Relaxed structures: Mg2PdAu6

Films of Mg2PdAu6 with (010) faces were cut to different thicknesses. Each has the bulk's composition, and bare surfaces. Indices refer to the conventional cell of the ordered crystal (C2/m). The in-plane lattice was held at the bulk's, and all atoms relaxed.

Mg2PdAu6 (C2/m), relaxed in PBEsol:
{"group": "C2/m", "cell": {"a": 12.428, "b": 3.918, "c": 6.49, "beta": 108.67}, "sites": [["Au", "4i", 0.1046, 0, 0.6639], ["Au", "4i", 0.1658, 0.5, 0.002], ["Au", "4i", 0.2195, 0, 0.3356], ["Mg", "4i", 0.0566, 0.5, 0.3167], ["Pd", "2a", 0, 0, 0]]}

The (010) surface of Mg2PdAu6 (C2/m), 3.9 Å film, relaxed in r2SCAN:
18
Lattice="12.152 0.0754 0 -1.3961 6.4015 0 0 0 14.9701" pbc="T T F"
Au 8.195 2.551 6.422
Au 2.561 3.925 6.422
Au 1.77 1.166 6.513
Au 8.986 5.311 6.513
Au 4.72 0.263 6.647
Mg 11.036 1.572 6.575
Pd 5.378 3.238 6.616
Mg -0.28 4.905 6.575
Au 6.036 6.214 6.647
Au 0.658 2.976 8.323
Au 10.098 3.501 8.323
Pd 0 0 8.354
Mg 6.494 1.742 8.395
Mg 4.262 4.735 8.395
Au 9.335 0.762 8.548
Au 3.608 2.072 8.457
Au 7.148 4.404 8.457
Au 1.421 5.715 8.548

The (010) surface of Mg2PdAu6 (C2/m), 3.9 Å film, relaxed in PBEsol:
18
Lattice="12.0393 0.0679 0 -1.3867 6.339 0 0 0 14.9701" pbc="T T F"
Au 1.804 1.156 6.484
Mg 10.942 1.579 6.495
Au 8.079 2.503 6.479
Au 2.574 3.904 6.479
Mg -0.289 4.828 6.495
Au 8.848 5.251 6.484
Au 4.678 0.3 6.672
Pd 5.326 3.203 6.69
Au 5.975 6.107 6.672
Pd 0 0 8.28
Au 0.649 2.903 8.298
Au 10.004 3.503 8.298
Au 9.287 0.768 8.491
Mg 6.424 1.693 8.475
Au 3.522 2.047 8.486
Au 7.131 4.36 8.486
Mg 4.229 4.714 8.475
Au 1.366 5.638 8.491

The (010) surface of Mg2PdAu6 (C2/m), 5.9 Å film, relaxed in r2SCAN:
27
Lattice="12.152 0.0754 0 -1.3961 6.4015 0 0 0 16.9401" pbc="T T F"
Au 8.212 2.505 6.499
Au 2.544 3.972 6.499
Au 4.726 0.344 6.56
Au 1.737 1.241 6.556
Mg 11.079 1.578 6.552
Pd 5.378 3.238 6.553
Mg -0.323 4.899 6.552
Au 9.019 5.236 6.556
Au 6.03 6.133 6.56
Pd 0 0 8.47
Au 9.322 0.684 8.47
Mg 6.421 1.611 8.47
Au 3.671 2.186 8.47
Au 0.63 3.004 8.47
Au 10.126 3.473 8.47
Au 7.085 4.291 8.47
Mg 4.334 4.866 8.47
Au 1.434 5.793 8.47
Au 4.726 0.344 10.38
Au 1.737 1.241 10.384
Mg 11.079 1.578 10.389
Au 8.212 2.505 10.441
Pd 5.378 3.238 10.387
Au 2.544 3.972 10.441
Mg -0.323 4.899 10.389
Au 9.019 5.236 10.384
Au 6.03 6.133 10.38

The (010) surface of Mg2PdAu6 (C2/m), 5.9 Å film, relaxed in PBEsol:
27
Lattice="12.0393 0.0679 0 -1.3867 6.339 0 0 0 16.9401" pbc="T T F"
Mg 10.98 1.576 6.539
Au 8.118 2.478 6.511
Au 2.535 3.929 6.511
Mg -0.327 4.831 6.539
Au 4.671 0.348 6.553
Au 1.777 1.205 6.582
Pd 5.326 3.203 6.559
Au 8.875 5.202 6.582
Au 5.982 6.059 6.553
Pd 0 0 8.47
Au 9.226 0.71 8.47
Mg 6.363 1.572 8.47
Au 3.635 2.161 8.47
Au 0.635 2.931 8.47
Au 10.018 3.475 8.47
Au 7.018 4.246 8.47
Mg 4.29 4.834 8.47
Au 1.427 5.697 8.47
Au 4.671 0.348 10.387
Au 1.777 1.205 10.359
Mg 10.98 1.576 10.401
Au 8.118 2.478 10.429
Pd 5.326 3.203 10.381
Au 2.535 3.929 10.429
Mg -0.327 4.831 10.401
Au 8.875 5.202 10.359
Au 5.982 6.059 10.387

The (010) surface of Mg2PdAu6 (C2/m), 7.9 Å film, relaxed in r2SCAN:
36
Lattice="12.152 0.0754 0 -1.3961 6.4015 0 0 0 18.9102" pbc="T T F"
Au 1.816 1.172 6.543
Mg 11.089 1.59 6.53
Au 8.195 2.518 6.508
Au 2.561 3.958 6.508
Mg -0.333 4.887 6.53
Au 8.94 5.305 6.543
Au 4.72 0.364 6.588
Pd 5.378 3.238 6.622
Au 6.036 6.112 6.588
Pd 0 0 8.419
Au 0.631 2.899 8.403
Au 10.125 3.578 8.403
Au 9.312 0.774 8.474
Mg 6.426 1.593 8.473
Au 3.651 2.161 8.524
Au 7.105 4.316 8.524
Mg 4.33 4.884 8.473
Au 1.444 5.703 8.474
Au 1.727 1.078 10.387
Mg 11.104 1.721 10.437
Au 8.218 2.54 10.437
Au 2.538 3.937 10.437
Mg -0.348 4.756 10.437
Au 9.029 5.399 10.387
Au 4.747 0.339 10.507
Pd 5.378 3.238 10.491
Au 6.009 6.137 10.507
Pd 0 0 12.288
Au 0.658 2.874 12.322
Au 10.098 3.603 12.322
Au 9.335 0.795 12.402
Mg 6.441 1.724 12.381
Au 3.562 2.067 12.367
Au 7.194 4.41 12.367
Mg 4.315 4.753 12.381
Au 1.421 5.681 12.402

The (010) surface of Mg2PdAu6 (C2/m), 7.9 Å film, relaxed in PBEsol:
36
Lattice="12.0393 0.0679 0 -1.3867 6.339 0 0 0 18.9102" pbc="T T F"
Mg 10.976 1.582 6.507
Au 8.095 2.489 6.526
Au 2.558 3.918 6.526
Mg -0.324 4.825 6.507
Au 4.672 0.364 6.59
Au 1.838 1.161 6.563
Pd 5.326 3.203 6.642
Au 8.814 5.246 6.563
Au 5.981 6.043 6.59
Pd 0 0 8.402
Au 0.638 2.861 8.4
Au 10.015 3.546 8.4
Au 9.217 0.767 8.471
Mg 6.364 1.56 8.493
Au 3.608 2.139 8.539
Au 7.044 4.268 8.539
Mg 4.289 4.847 8.493
Au 1.436 5.64 8.471
Au 1.718 1.064 10.372
Mg 11.002 1.711 10.417
Au 8.149 2.504 10.439
Au 2.504 3.903 10.439
Mg -0.349 4.696 10.417
Au 8.935 5.342 10.372
Au 4.689 0.343 10.51
Pd 5.326 3.203 10.508
Au 5.964 6.064 10.51
Pd 0 0 12.268
Au 3.488 2.043 12.347
Au 0.654 2.839 12.32
Au 9.998 3.568 12.32
Au 7.165 4.364 12.347
Au 9.271 0.782 12.384
Mg 6.389 1.689 12.403
Mg 4.263 4.718 12.403
Au 1.382 5.625 12.384
